Trigonal GdLuO3 from first principles

GdLuO3 was modelled from Gd2O3 (P-3m1) by making a 2 + 2 superlattice of Gd and Lu (0001) planes.

Structure relaxed by PBEsol in the program VASP. Also run on that structure: the hybrid HSE06 (VASP) and r2SCAN+SOC (VASP).

Computing times, on virtual CPUs of a shared Intel Xeon server
Method | k-points | One run
PBEsol (VASP) | 8×8×2 | 6.3 min on 16 CPUs
r2SCAN (VASP) | 8×8×2 | 11 min on 16 CPUs
r2SCAN+SOC (VASP) | 8×8×2 | 33 min on 12 CPUs
MVS (VASP) | 8×8×2 | 41 min on 2 CPUs
r2SCANh (VASP) | 4×4×1 | 11 min on 8 CPUs
HSE06 (VASP) | 4×4×1 | 13 min on 8 CPUs
One run is the wall time to compute the 10-atom cell from scratch, at fixed geometry with those k-points, plus any analysis of its bands, orbitals and charges, which differs between methods.

PBEsol: Without U the 4f levels lie too near the Fermi level. HSE06: An open 4f shell can settle in one of several states. r2SCAN+SOC: Without U the 4f levels lie too near the Fermi level; the spins' axis needn't be the easy one; such a functional's orbital moments tend to be too small, by 30 to 50% in metallic Fe and Co and several times over in CoO; the orbital moments and any gap depend on which of an open shell's states the run finds, which needn't be the lowest. The spins were started parallel, and another order may lie lower.

The crystal is trigonal (P-3m1). Its primitive cell in extended XYZ format, in Å:
10
Lattice="3.6356 0 0 -1.8178 3.1485 0 0 0 11.551" pbc="T T T"
O 0 0 0.086
O 0 0 5.69
O 0 2.099 3.723
O 0 2.099 9.512
O 1.818 1.05 2.052
O 1.818 1.05 7.815
Lu 0 2.099 1.487
Lu 1.818 1.05 4.288
Gd 0 2.099 7.153
Gd 1.818 1.05 10.173

Property | PBEsol | HSE06 | r2SCAN+SOC
Band gap (eV) | 3.21 | 5.66 | 4.36
Formation energy (eV/atom) | −3.554 | n/a | n/a
Spin moment per atom (μB) | 1.40 | 1.40 | 1.40
Volume per atom (Å³) | 13.22 | n/a | n/a

In PBEsol the valence edge is mainly O p; the conduction edge is mainly Gd f.

At 0 K, the machine-learned potential MACE-MPA-0 finds no imaginary vibration in a supercell of 40 atoms.